Relaxed structures: BN

In a sheet of BN, one B atom in 16 was replaced by Al, Si or Ge. All runs used one cell of 32 atoms, in which the atoms and the in-plane lattice relaxed.

A sheet of BN, relaxed in LDA (GPAW):
32
Lattice="9.9489 0 0 -4.9744 8.616 0 0 0 13" pbc="T T F"
B 0 0 6.5
B 2.487 0 6.5
B 4.974 0 6.5
B 7.462 0 6.5
N 0 1.436 6.5
N 2.487 1.436 6.5
N 4.974 1.436 6.5
N 7.462 1.436 6.5
B -1.244 2.154 6.5
B 1.244 2.154 6.5
B 3.731 2.154 6.5
B 6.218 2.154 6.5
N -1.244 3.59 6.5
N 1.244 3.59 6.5
N 3.731 3.59 6.5
N 6.218 3.59 6.5
B -2.487 4.308 6.5
B 0 4.308 6.5
B 2.487 4.308 6.5
B 4.974 4.308 6.5
N -2.487 5.744 6.5
N 0 5.744 6.5
N 2.487 5.744 6.5
N 4.974 5.744 6.5
B -3.731 6.462 6.5
B -1.244 6.462 6.5
B 1.244 6.462 6.5
B 3.731 6.462 6.5
N -3.731 7.898 6.5
N -1.244 7.898 6.5
N 1.244 7.898 6.5
N 3.731 7.898 6.5

Al substituting for B in a sheet of BN, 1 in 16, relaxed in LDA (GPAW):
32
Lattice="10.0297 0 0 -5.0149 8.686 0 0 0 13" pbc="T T F"
Al 0 0 5.735
N 0 1.69 6.055
N -3.551 7.841 6.055
N 3.551 7.841 6.055
N 2.51 1.449 6.405
N 7.52 1.449 6.405
B -1.272 2.242 6.374
B 1.272 2.242 6.374
N 5.015 5.788 6.405
B -3.709 6.464 6.374
B 3.709 6.464 6.374
B -2.437 8.666 6.374
B 2.437 8.666 6.374
N 5.015 1.45 6.6
B 3.76 2.171 6.555
B 6.269 2.171 6.555
N 3.763 3.618 6.6
N 6.266 3.618 6.6
B 5.015 4.344 6.555
B 5.015 0.006 6.674
N -1.265 3.643 6.668
N 1.265 3.643 6.668
B 2.513 4.34 6.674
B 7.517 4.34 6.674
B 0 4.35 6.711
N -2.492 5.769 6.668
N 2.492 5.769 6.668
B -1.247 6.511 6.711
B 1.247 6.511 6.711
N -1.227 7.959 6.668
N 1.227 7.959 6.668
N 0 5.79 6.771

Si substituting for B in a sheet of BN, 1 in 16, spin-polarized, relaxed in LDA (GPAW):
32
Lattice="9.995 0 0 -4.9975 8.6559 0 0 0 13" pbc="T T F"
Si 9.982 0.005 5.568
N -0.013 1.576 6.232
N -3.651 7.875 6.232
N 3.624 7.875 6.232
B -1.275 2.207 6.448
B 1.248 2.207 6.448
B -3.734 6.467 6.448
B 3.708 6.467 6.448
B -2.472 8.652 6.448
B 2.446 8.652 6.448
N 2.488 1.449 6.451
N 7.48 1.449 6.451
N 4.984 5.773 6.451
B 4.984 0.008 6.648
N 4.984 1.449 6.588
B 3.736 2.169 6.554
B 6.233 2.169 6.554
N 3.736 3.611 6.588
N 6.232 3.611 6.588
B 2.488 4.331 6.648
B 4.984 4.332 6.554
B 7.48 4.331 6.648
N -1.269 3.625 6.651
N 1.242 3.625 6.651
B -0.013 4.337 6.681
N -2.503 5.763 6.651
N -0.013 5.775 6.722
N 2.477 5.763 6.651
B -1.259 6.495 6.681
B 1.232 6.495 6.681
N -1.248 7.938 6.651
N 1.221 7.938 6.651

Ge substituting for B in a sheet of BN, 1 in 16, spin-polarized, relaxed in LDA (GPAW):
32
Lattice="9.9964 0 0 -4.9982 8.6571 0 0 0 13" pbc="T T F"
N -0.006 5.769 6.22
B 4.992 0.002 6.319
N -1.263 3.619 6.315
N 1.251 3.619 6.315
B -0.006 4.331 6.273
B 2.497 4.324 6.319
B 7.488 4.324 6.319
N -2.496 5.756 6.315
N 2.485 5.756 6.315
B -1.252 6.489 6.273
B 1.24 6.489 6.273
N -1.239 7.933 6.315
N 1.228 7.933 6.315
N 4.992 1.443 6.403
B 3.743 2.163 6.447
B 6.241 2.163 6.447
N 3.744 3.604 6.403
N 6.24 3.604 6.403
B 4.992 4.326 6.447
N 2.496 1.443 6.583
N 7.488 1.443 6.583
B -1.27 2.21 6.584
B 1.258 2.21 6.584
N 4.992 5.766 6.583
B -3.72 6.454 6.584
B 3.709 6.454 6.584
B -2.456 8.644 6.584
B 2.444 8.644 6.584
N -0.006 1.617 6.853
N -3.602 7.846 6.853
N 3.59 7.846 6.853
Ge 4.992 8.655 7.668
